Relaxed structures: NaAlI4

In a sheet of NaAlI4, every Al atom was replaced by Sc, Ga or In. Each began in the structure of NaAlI4, and the atoms and the in-plane lattice relaxed within its symmetry.

A sheet of NaAlI4, relaxed in PBEsol (VASP):
6
Lattice="4.089 0 0 0 7.7009 0 0 0 16.138" pbc="T T F"
I 2.044 1.718 6.449
I 0 4.969 6.455
Na 0 0 8.069
Al 2.044 3.85 8.069
I 0 2.732 9.683
I 2.044 5.982 9.689

A sheet of NaScI4, relaxed in PBEsol (VASP):
6
Lattice="4.1922 0 0 0 7.7167 0 0 0 16.3815" pbc="T T F"
I 2.096 1.59 6.518
I 0 4.988 6.504
Na 0 0 8.191
Sc 2.096 3.858 8.191
I 0 2.729 9.877
I 2.096 6.127 9.864

A sheet of NaGaI4, unstable to distortion according to a learned potential, relaxed in PBEsol (VASP):
6
Lattice="4.1306 0 0 0 7.6594 0 0 0 16.2985" pbc="T T F"
I 2.065 1.706 6.513
I 0 4.982 6.508
Na 0 0 8.149
Ga 2.065 3.83 8.149
I 0 2.677 9.79
I 2.065 5.953 9.786

A sheet of NaInI4, relaxed in PBEsol (VASP):
6
Lattice="4.2805 0 0 0 7.6997 0 0 0 16.418" pbc="T T F"
I 2.14 1.579 6.52
I 0 5.037 6.48
Na 0 0 8.209
In 2.14 3.85 8.209
I 0 2.662 9.938
I 2.14 6.121 9.898

A sheet of NaGaI4, held on the lattice of NaAlI4, relaxed in PBEsol (VASP):
6
Lattice="4.0885 0 0 0 7.7006 0 0 0 16.138" pbc="T T F"
I 2.044 1.724 6.429
I 0 5.011 6.425
Na 0 0 8.069
Ga 2.044 3.85 8.069
I 0 2.69 9.713
I 2.044 5.977 9.709
